Relaxed structures: Ga6AlN2As5

In Ga6AlN2As5, every Al atom was replaced by B, In or Sb. Each began in the structure of Ga6AlN2As5, and the atoms and the lattice relaxed within its symmetry.

Ga6BN2As5 (Cm), relaxed in PBEsol (VASP):
{"group": "Cm", "cell": {"a": 12.179, "b": 3.694, "c": 11.039, "beta": 95.11}, "sites": [["As", "2a", 0.0218, 0, 0.3696], ["As", "2a", 0.1089, 0.5, 0.6796], ["As", "2a", 0.1752, 0, 0.0064], ["As", "2a", 0.3248, 0, 0.4883], ["As", "2a", 0.391, 0.5, 0.8314], ["B", "2a", 0.3421, 0.5, 0.3808], ["Ga", "2a", 0.0921, 0.5, 0.2605], ["Ga", "2a", 0.1421, 0, 0.554], ["Ga", "2a", 0.2046, 0.5, 0.8775], ["Ga", "2a", 0.3128, 0, 0.1793], ["Ga", "2a", 0.4164, 0, 0.6981], ["Ga", "2a", 0.4828, 0.5, 0.0403], ["N", "2a", 0.2725, 0.5, 0.2608], ["N", "2a", 0.4629, 0, 0.1235]]}

Ga6InN2As5 (Cm), relaxed in PBEsol (VASP):
{"group": "Cm", "cell": {"a": 12.509, "b": 3.828, "c": 11.432, "beta": 94.68}, "sites": [["As", "2a", 0.0542, 0, 0.3601], ["As", "2a", 0.101, 0.5, 0.6784], ["As", "2a", 0.1693, 0, 0.991], ["As", "2a", 0.3226, 0, 0.5364], ["As", "2a", 0.3865, 0.5, 0.8476], ["Ga", "2a", 0.0978, 0.5, 0.243], ["Ga", "2a", 0.1362, 0, 0.5602], ["Ga", "2a", 0.1977, 0.5, 0.87], ["Ga", "2a", 0.3081, 0, 0.1562], ["Ga", "2a", 0.4205, 0, 0.7286], ["Ga", "2a", 0.4836, 0.5, 0.0438], ["In", "2a", 0.3502, 0.5, 0.3919], ["N", "2a", 0.2588, 0.5, 0.2209], ["N", "2a", 0.4634, 0, 0.1218]]}

Ga6SbN2As5 (Cm), unstable to distortion according to a learned potential, relaxed in PBEsol (VASP):
{"group": "Cm", "cell": {"a": 12.172, "b": 3.782, "c": 11.952, "beta": 93.16}, "sites": [["As", "2a", 0.0557, 0, 0.3645], ["As", "2a", 0.1089, 0.5, 0.6783], ["As", "2a", 0.1691, 0, 0.9841], ["As", "2a", 0.3401, 0, 0.551], ["As", "2a", 0.3922, 0.5, 0.8574], ["Ga", "2a", 0.0896, 0.5, 0.2383], ["Ga", "2a", 0.1418, 0, 0.5599], ["Ga", "2a", 0.197, 0.5, 0.866], ["Ga", "2a", 0.2998, 0, 0.1471], ["Ga", "2a", 0.4264, 0, 0.7419], ["Ga", "2a", 0.4829, 0.5, 0.0461], ["N", "2a", 0.2497, 0.5, 0.2035], ["N", "2a", 0.4608, 0, 0.123], ["Sb", "2a", 0.336, 0.5, 0.3887]]}
